Relaxed structures: SrAuSi

In SrAuSi, one Sr atom in 18 was replaced by Ca or Ba. All runs used one cell of 54 atoms, in which the atoms and the lattice relaxed.

SrAuSi (P-3m1), relaxed in r2SCAN:
{"group": "P-3m1", "cell": {"a": 4.271, "c": 9.33}, "sites": [["Au", "2d", "1/3", "2/3", 0.75], ["Si", "2d", "1/3", "2/3", 0.2499], ["Sr", "1a", 0, 0, 0], ["Sr", "1b", 0, 0, 0.5]]}

SrAuSi (P-3m1), relaxed in PBEsol:
{"group": "P-3m1", "cell": {"a": 4.247, "c": 9.182}, "sites": [["Au", "2d", "1/3", "2/3", 0.2499], ["Si", "2d", "1/3", "2/3", 0.75], ["Sr", "1a", 0, 0, 0], ["Sr", "1b", 0, 0, 0.5]]}

SrAuSi (P-3m1), relaxed in r2SCAN+SOC:
{"group": "P-3m1", "cell": {"a": 4.248, "c": 9.385}, "sites": [["Au", "2d", "1/3", "2/3", 0.75], ["Si", "2d", "1/3", "2/3", 0.25], ["Sr", "1a", 0, 0, 0], ["Sr", "1b", 0, 0, 0.5]]}

Ca substituting for Sr in SrAuSi (P-3m1), 1 in 18, relaxed in r2SCAN:
{"group": "R-3m", "cell": {"a": 12.804, "c": 27.871}, "sites": [["Au", "18h", 0.1104, 0.5552, 0.2504], ["Au", "18h", 0.1106, 0.2211, 0.918], ["Au", "18h", 0.111, 0.222, 0.2497], ["Ca", "3a", 0, 0, 0], ["Si", "18h", 0.1105, 0.221, 0.0819], ["Si", "18h", 0.1106, 0.5553, 0.4169], ["Si", "18h", 0.111, 0.2221, 0.417], ["Sr", "3b", 0, 0, 0.5], ["Sr", "6c", 0, 0, 0.1661], ["Sr", "6c", 0, 0, 0.3333], ["Sr", "18f", 0, 0.3334, 0], ["Sr", "18g", 0, 0.3338, 0.5]]}

Ca substituting for Sr in SrAuSi (P-3m1), 1 in 18, relaxed in PBEsol:
{"group": "R-3m", "cell": {"a": 12.736, "c": 27.431}, "sites": [["Au", "18h", 0.1105, 0.5552, 0.2503], ["Au", "18h", 0.1106, 0.2211, 0.9181], ["Au", "18h", 0.111, 0.222, 0.2497], ["Ca", "3a", 0, 0, 0], ["Si", "18h", 0.1106, 0.2212, 0.0818], ["Si", "18h", 0.1107, 0.5553, 0.4168], ["Si", "18h", 0.1111, 0.2221, 0.4171], ["Sr", "3b", 0, 0, 0.5], ["Sr", "6c", 0, 0, 0.166], ["Sr", "6c", 0, 0, 0.3334], ["Sr", "18f", 0, 0.3337, 0], ["Sr", "18g", 0, 0.3339, 0.5]]}

Ca substituting for Sr in SrAuSi (P-3m1), 1 in 18, relaxed in r2SCAN+SOC:
{"group": "R-3m", "cell": {"a": 12.734, "c": 28.049}, "sites": [["Au", "18h", 0.1104, 0.5552, 0.2503], ["Au", "18h", 0.1106, 0.2212, 0.9179], ["Au", "18h", 0.1111, 0.2221, 0.2497], ["Ca", "3a", 0, 0, 0], ["Si", "18h", 0.1105, 0.221, 0.082], ["Si", "18h", 0.1107, 0.5553, 0.4167], ["Si", "18h", 0.111, 0.2221, 0.417], ["Sr", "3b", 0, 0, 0.5], ["Sr", "6c", 0, 0, 0.1662], ["Sr", "6c", 0, 0, 0.3333], ["Sr", "18f", 0, 0.3332, 0], ["Sr", "18g", 0, 0.3338, 0.5]]}

Ba substituting for Sr in SrAuSi (P-3m1), 1 in 18, relaxed in r2SCAN:
{"group": "R-3m", "cell": {"a": 12.824, "c": 28.112}, "sites": [["Au", "18h", 0.1099, 0.555, 0.5816], ["Au", "18h", 0.1107, 0.2214, 0.583], ["Au", "18h", 0.111, 0.5555, 0.917], ["Ba", "3a", 0, 0, 0], ["Si", "18h", 0.1096, 0.5548, 0.7518], ["Si", "18h", 0.111, 0.5555, 0.083], ["Si", "18h", 0.111, 0.222, 0.7496], ["Sr", "3b", 0, 0, 0.5], ["Sr", "6c", 0, 0, 0.1674], ["Sr", "6c", 0, 0, 0.3333], ["Sr", "18f", 0, 0.3335, 0], ["Sr", "18g", 0, 0.3327, 0.5]]}

Ba substituting for Sr in SrAuSi (P-3m1), 1 in 18, relaxed in PBEsol:
{"group": "R-3m", "cell": {"a": 12.75, "c": 27.672}, "sites": [["Au", "18h", 0.11, 0.555, 0.5816], ["Au", "18h", 0.1108, 0.2215, 0.5831], ["Au", "18h", 0.111, 0.5555, 0.9169], ["Ba", "3a", 0, 0, 0], ["Si", "18h", 0.1099, 0.555, 0.7517], ["Si", "18h", 0.111, 0.5555, 0.0829], ["Si", "18h", 0.111, 0.2221, 0.7497], ["Sr", "3b", 0, 0, 0.5], ["Sr", "6c", 0, 0, 0.1675], ["Sr", "6c", 0, 0, 0.3332], ["Sr", "18f", 0, 0.3333, 0], ["Sr", "18g", 0, 0.3326, 0.5]]}

Ba substituting for Sr in SrAuSi (P-3m1), 1 in 18, relaxed in r2SCAN+SOC:
{"group": "R-3m", "cell": {"a": 12.758, "c": 28.266}, "sites": [["Au", "18h", 0.1099, 0.555, 0.5817], ["Au", "18h", 0.1107, 0.2214, 0.5829], ["Au", "18h", 0.1109, 0.5555, 0.917], ["Ba", "3a", 0, 0, 0], ["Si", "18h", 0.1096, 0.5548, 0.7516], ["Si", "18h", 0.1109, 0.2219, 0.7498], ["Si", "18h", 0.111, 0.5555, 0.0829], ["Sr", "3b", 0, 0, 0.5], ["Sr", "6c", 0, 0, 0.1673], ["Sr", "6c", 0, 0, 0.3333], ["Sr", "18f", 0, 0.3336, 0], ["Sr", "18g", 0, 0.3327, 0.5]]}
